Crystal record: MgHg2Hf3Ti3Ag3 (Cmm2)

This crystal was built from MgHfZrAg (P4mm) by replacing Zr by Ti, then replacing 66.7% of the Mg by Hg in an ordered pattern.

Method
PBEsol: plane-wave DFT, gave the structure
HSE06: hybrid DFT, relaxed for itself
MACE-MPA-0: machine-learned potential, relaxed for itself

Computing times, on virtual CPUs of a shared AMD EPYC server
Method | k-points | One run
PBEsol | 7×7×4 | 2.4 min on 1 CPU
r2SCAN | 7×7×4 | 2.3 min on 1 CPU
HSE06 | 7×7×4 | 1.9 min on 12 CPUs
MACE-MPA-0 | n/a | under 1 s on 1 CPU
One run is the wall time to compute the 12-atom cell from scratch, at fixed geometry with those k-points, plus any analysis of its bands, orbitals and charges, which differs between methods.

HSE06 tends to make a metal's bands too wide and its moments too large, so a GGA is often nearer to measurement. The density of states is a broadened average over interpolated bands, and can be 20% or more from the value at the Fermi level itself.

Properties
Formation energy (eV/atom): PBEsol gives −0.134, HSE06 gives −0.107, MACE-MPA-0 gives −0.106
Volume per atom (Å³): PBEsol gives 18.62, HSE06 gives 19.28, MACE-MPA-0 gives 19.59
Bulk modulus (GPa): PBEsol gives 108, MACE-MPA-0 gives 84
Density of states within 0.4 eV of E_F (states/eV per atom): PBEsol gives 0.64, HSE06 gives 0.36
Shear modulus (GPa): PBEsol gives 45, MACE-MPA-0 gives 35
Debye temperature from elasticity (K): PBEsol gives 259, MACE-MPA-0 gives 231

It has no band gap in PBEsol, and the states at the Fermi level are mainly Ti d and Hf d. It has none in HSE06 either.

Stability
At 0 K, PBEsol finds no imaginary vibration at the zone centre. Its PBEsol energy of mixing from MgHfTiAg and HgHfTiAg in the P4mm structure is −25 meV/atom.

Structure
The crystal is orthorhombic, Cmm2 (No. 35), with a = 4.293 Å, b = 12.946 Å, c = 8.041 Å. Its sites are Hg 4e (0, 0.3375, 0.963); Mg 2a (0, 0, 0.993); Ti 4e (0, 0.1654, 0.718), 2b (0, 1/2, 0.717); Ag 4e (0, 0.1690, 0.213), 2b (0, 1/2, 0.218); Hf 4e (0, 0.3332, 0.472), 2a (0, 0, 0.473).